Cu2SiS2Se (Imm2)

The starting structure is a calculated one, made by putting other elements into a structure from the Materials Project or the Crystallography Open Database and relaxing it with the learned potential PET-OMat.

How was it computed?
Structure relaxed by HSE06 in the program VASP. Also run on that structure: mBEEF (VASP). Relaxed separately: r2SCAN (VASP) and the machine-learned potential PET-MAD-S 1.6.

Computing times, on virtual CPUs of a shared Intel Xeon server
Method | k-points | One run
HSE06 (VASP) | 4×4×4 | 5.7 min on 8 CPUs
r2SCAN (VASP) | 7×7×7 | 3.5 min on 2 CPUs
mBEEF (VASP) | 7×7×7 | 7.9 min on 1 CPU
PET-MAD-S 1.6 | n/a | under 1 s on 1 CPU
One run is the wall time to compute the 6-atom cell from scratch, at fixed geometry with those k-points, plus any analysis of its bands, orbitals and charges, which differs between methods. Semilocal runs correct the energies, forces and stresses of HSE06 (VASP) for a coarse k-mesh, and a single run's time leaves them out.

The formation energy's elemental references include the S8 molecule. mBEEF is a meta-GGA that was fitted to molecules, solids and adsorption together. mBEEF typically makes a semiconductor's gap 0.5 eV too narrow. The HSE06 k-mesh is coarse, which can put its gap about 0.05 eV off.

Where are the atoms?
{"space_group": "Imm2 (No. 44)", "abc_angstrom": [3.734, 11.113, 5.452], "angles": [90, 90, 90], "sites": [["Si", "2a", 0, 0, 0.0604], ["S", "4d", 0, 0.1611, 0.2589], ["Cu", "4d", 0, 0.3259, 0.001], ["Se", "2b", 0, 0.5, 0.2914]]}

Cu has 3 S at 2.29 to 2.31 and 1 Se at 2.50 Å; Si has 2 S at 2.09 and 2 Se at 2.37 Å.

What does the calculation predict?
Band gap (eV): HSE06 gives 1.37, r2SCAN gives 0.51, mBEEF gives 0.66
Formation energy (eV/atom): HSE06 gives −0.529, r2SCAN gives −0.503, PET-MAD-S 1.6 gives −0.509
Volume per atom (Å³): HSE06 gives 18.86, r2SCAN gives 18.52, PET-MAD-S 1.6 gives 18.54
Bulk modulus (GPa): PET-MAD-S 1.6 gives 76
Harmonic-mean electron mass (m_e): r2SCAN gives 0.330, mBEEF gives 0.357
Shear modulus (GPa): PET-MAD-S 1.6 gives 32

In HSE06 the valence edge is mainly Cu d and S p.

What is known of its stability?
At 0 K, PBEsol in the program VASP finds no imaginary vibration at the zone centre.